Trigonal Fe3Co3O8 from first principles

Fe3Co3O8 was modelled from Mn3Co3O8 (R-3m; itself made from Fe3O4 by substitution) by replacing Mn by Fe.

VASP relaxed the cell in PBEsol, with PBE PAW potentials (O, Fe, Co), a 520 eV cutoff, Gaussian smearing of 0.1 eV. A copy was also relaxed with the machine-learned potential SevenNet-0.

Computing times, on virtual CPUs of a shared server
Method | k-points | One run
PBEsol (VASP) | 7×7×7 | 3.1 min on 12 CPUs
SevenNet-0 | n/a | under 1 s on 1 CPU
One run is the wall time to compute the 14-atom cell from scratch, at fixed geometry with those k-points, plus any analysis of its bands, orbitals and charges, which differs between methods.

The density of states is a broadened average over interpolated bands, and can be 20% or more from the value at the Fermi level itself. PBEsol often misses the gap of magnetic compounds like this one. Bulk Fe3Co3O8 was computed with one antiparallel order, which can lower its symmetry. At its relaxed geometry under PBEsol, the parallel order ends about 80 meV per magnetic atom higher, and no other order was tried.

data_Fe3Co3O8
_symmetry_space_group_name_H-M 'R-3m'
_symmetry_Int_Tables_number 166
_cell_length_a 5.709
_cell_length_b 5.709
_cell_length_c 14.236
_cell_angle_alpha 90
_cell_angle_beta 90
_cell_angle_gamma 120
loop_
_atom_site_label
_atom_site_fract_x
_atom_site_fract_y
_atom_site_fract_z
O1 0.1773 0.3547 0.0837
O2 0 0 0.2557
Fe1 0 0.5 0
Co1 0 0 0.1263
Co2 0 0 0.5

At 0 K, SevenNet-0 finds no imaginary vibration at the zone centre.

Property | PBEsol | SevenNet-0
Formation energy (eV/atom) | −1.149 | n/a
Spin moment per atom (μB) | 0.38 | n/a
Volume per atom (Å³) | 9.57 | 10.89
Bulk modulus (GPa) | n/a | 56
Density of states within 0.4 eV of E_F (states/eV per atom) | 0.84 | n/a

It has no band gap in PBEsol, and the states at the Fermi level are mainly Fe d and Co d.